Relaxed structures: Ta2MoCN2

Shear strain was applied to Ta2MoCN2 between [001] and [100]. The strain is the decrease of the right angle between them, in hundredths of a radian. Indices refer to the conventional cell of the ordered crystal (Amm2). On the hexagonal axes of the simpler crystal in which C and N aren't told apart, [001] is of the type <11-20> and [100] is of the type <0001>. Only the atoms relaxed in the strained cells.

Ta2MoCN2 (Amm2), +1.2% shear strain between [001] and [100], relaxed in r2SCAN (VASP):
{"group": "Cm", "cell": {"a": 5.17, "b": 9.144, "c": 2.891, "beta": 90.69}, "sites": [["C", "2a", 0.1152, 0.5, 0.0011], ["Mo", "2a", 0.0035, 0, 0.9999], ["N", "4b", 0.1907, 0.1931, 0.9995], ["Ta", "4b", 0.4999, 0.1655, 0.5]]}

Ta2MoCN2 (Amm2), +1.2% shear strain between [001] and [100], relaxed in PBEsol (VASP):
{"group": "Cm", "cell": {"a": 5.136, "b": 9.094, "c": 2.878, "beta": 90.69}, "sites": [["C", "2a", 0.1148, 0.5, 0.0013], ["Mo", "2a", 0.0041, 0, 0.9999], ["N", "4b", 0.1908, 0.1932, 0.9994], ["Ta", "4b", 0.4997, 0.1658, 0.5]]}

Ta2MoCN2 (Amm2), +2.4% shear strain between [001] and [100], relaxed in r2SCAN (VASP):
{"group": "Cm", "cell": {"a": 5.17, "b": 9.144, "c": 2.891, "beta": 91.38}, "sites": [["C", "2a", 0.1152, 0.5, 0.0022], ["Mo", "2a", 0.0035, 0, 0.9998], ["N", "4b", 0.1907, 0.1931, 0.9991], ["Ta", "4b", 0.5, 0.1655, 0.4999]]}

Ta2MoCN2 (Amm2), +2.4% shear strain between [001] and [100], relaxed in PBEsol (VASP):
{"group": "Cm", "cell": {"a": 5.136, "b": 9.094, "c": 2.878, "beta": 91.38}, "sites": [["C", "2a", 0.1149, 0.5, 0.0025], ["Mo", "2a", 0.0041, 0, 0.9997], ["N", "4b", 0.1907, 0.1932, 0.9989], ["Ta", "4b", 0.4998, 0.1658, 0.5]]}

Ta2MoCN2 (Amm2), +3.6% shear strain between [001] and [100], relaxed in r2SCAN (VASP):
{"group": "Cm", "cell": {"a": 5.17, "b": 9.144, "c": 2.891, "beta": 92.06}, "sites": [["C", "2a", 0.1153, 0.5, 0.0034], ["Mo", "2a", 0.0035, 0, 0.9997], ["N", "4b", 0.1906, 0.1931, 0.9986], ["Ta", "4b", 0, 0.3346, 0.4999]]}

Ta2MoCN2 (Amm2), +3.6% shear strain between [001] and [100], relaxed in PBEsol (VASP):
{"group": "Cm", "cell": {"a": 5.137, "b": 9.094, "c": 2.879, "beta": 92.06}, "sites": [["C", "2a", 0.1149, 0.5, 0.0039], ["Mo", "2a", 0.0041, 0, 0.9996], ["N", "4b", 0.1906, 0.1932, 0.9983], ["Ta", "4b", 0.4998, 0.1657, 0.5]]}
